Relaxed structures: NbRu2RhAl2

In NbRu2RhAl2, every Nb atom was replaced by Ti, Mo or Ta. Each began in the structure of NbRu2RhAl2, and the atoms and the lattice relaxed within its symmetry.

NbRu2RhAl2 (P4mm), relaxed in PBEsol (VASP):
{"group": "P4mm", "cell": {"a": 3.046, "c": 9.066}, "sites": [["Al", "1a", 0, 0, 0.3457], ["Al", "1a", 0, 0, 0.653], ["Nb", "1a", 0, 0, 0.0072], ["Rh", "1b", 0.5, 0.5, 0.8226], ["Ru", "1b", 0.5, 0.5, 0.1725], ["Ru", "1b", 0.5, 0.5, 0.499]]}

NbRu2RhAl2 (P4mm), relaxed in SG4 (VASP):
{"group": "P4mm", "cell": {"a": 3.047, "c": 9.059}, "sites": [["Al", "1a", 0, 0, 0.3456], ["Al", "1a", 0, 0, 0.6529], ["Nb", "1a", 0, 0, 0.0071], ["Rh", "1b", 0.5, 0.5, 0.8229], ["Ru", "1b", 0.5, 0.5, 0.1725], ["Ru", "1b", 0.5, 0.5, 0.499]]}

TiRu2RhAl2 (P4mm), relaxed in PBEsol (VASP):
{"group": "P4mm", "cell": {"a": 3.011, "c": 8.953}, "sites": [["Al", "1a", 0, 0, 0.3386], ["Al", "1a", 0, 0, 0.659], ["Rh", "1b", 0.5, 0.5, 0.8303], ["Ru", "1b", 0.5, 0.5, 0.1665], ["Ru", "1b", 0.5, 0.5, 0.4994], ["Ti", "1a", 0, 0, 0.0062]]}

TiRu2RhAl2 (P4mm), relaxed in SG4 (VASP):
{"group": "P4mm", "cell": {"a": 3.011, "c": 8.954}, "sites": [["Al", "1a", 0, 0, 0.3385], ["Al", "1a", 0, 0, 0.659], ["Rh", "1b", 0.5, 0.5, 0.8302], ["Ru", "1b", 0.5, 0.5, 0.1667], ["Ru", "1b", 0.5, 0.5, 0.4995], ["Ti", "1a", 0, 0, 0.0061]]}

MoRu2RhAl2 (P4mm), relaxed in PBEsol (VASP):
{"group": "P4mm", "cell": {"a": 2.92, "c": 9.527}, "sites": [["Al", "1a", 0, 0, 0.3428], ["Al", "1a", 0, 0, 0.6557], ["Mo", "1a", 0, 0, 0.0053], ["Rh", "1b", 0.5, 0.5, 0.8174], ["Ru", "1b", 0.5, 0.5, 0.18], ["Ru", "1b", 0.5, 0.5, 0.4988]]}

MoRu2RhAl2 (P4mm), relaxed in SG4 (VASP):
{"group": "P4mm", "cell": {"a": 2.921, "c": 9.519}, "sites": [["Al", "1a", 0, 0, 0.3428], ["Al", "1a", 0, 0, 0.6556], ["Mo", "1a", 0, 0, 0.0053], ["Rh", "1b", 0.5, 0.5, 0.8175], ["Ru", "1b", 0.5, 0.5, 0.1799], ["Ru", "1b", 0.5, 0.5, 0.4988]]}

TaRu2RhAl2 (P4mm), relaxed in PBEsol (VASP):
{"group": "P4mm", "cell": {"a": 3.067, "c": 8.983}, "sites": [["Al", "1a", 0, 0, 0.3457], ["Al", "1a", 0, 0, 0.6525], ["Rh", "1b", 0.5, 0.5, 0.8263], ["Ru", "1b", 0.5, 0.5, 0.1701], ["Ru", "1b", 0.5, 0.5, 0.5], ["Ta", "1a", 0, 0, 0.0052]]}

TaRu2RhAl2 (P4mm), relaxed in SG4 (VASP):
{"group": "P4mm", "cell": {"a": 3.068, "c": 8.979}, "sites": [["Al", "1a", 0, 0, 0.3457], ["Al", "1a", 0, 0, 0.6525], ["Rh", "1b", 0.5, 0.5, 0.8264], ["Ru", "1b", 0.5, 0.5, 0.1702], ["Ru", "1b", 0.5, 0.5, 0.5001], ["Ta", "1a", 0, 0, 0.0051]]}
